Relaxed structures: HfO2

Films of HfO2 with (100) faces were cut to different thicknesses. Each has the bulk's composition, and bare surfaces. The in-plane lattice was held at the bulk's, and all atoms relaxed.

The (100) surface of HfO2 (P42/nmc), 19.7 Å film, relaxed in PBE:
33
Lattice="3.6044 0 0 0 5.2644 0 0 0 30.9441" pbc="T T F"
O 0 0.801 6.199
O 0 3.249 6.266
Hf 1.802 1.939 6.594
Hf 0 4.638 7.741
O 1.802 0.489 7.996
O 1.802 3.218 8.16
O 0 4.318 9.904
O 0 1.763 10.093
Hf 1.802 2.776 10.233
Hf 0 0.25 11.624
O 1.802 1.322 11.826
O 1.802 4.019 11.832
O 0 4.858 13.627
O 0 2.246 13.766
Hf 1.802 3.209 13.765
Hf 0 0.626 15.472
O 1.802 1.664 15.472
O 1.802 4.331 15.472
O 0 2.246 17.178
Hf 1.802 3.209 17.18
O 0 4.858 17.317
O 1.802 1.322 19.118
O 1.802 4.019 19.112
Hf 0 0.25 19.32
Hf 1.802 2.776 20.711
O 0 1.763 20.851
O 0 4.318 21.04
O 1.802 3.218 22.784
O 1.802 0.489 22.948
Hf 0 4.638 23.203
Hf 1.802 1.939 24.35
O 0 0.801 24.745
O 0 3.249 24.678
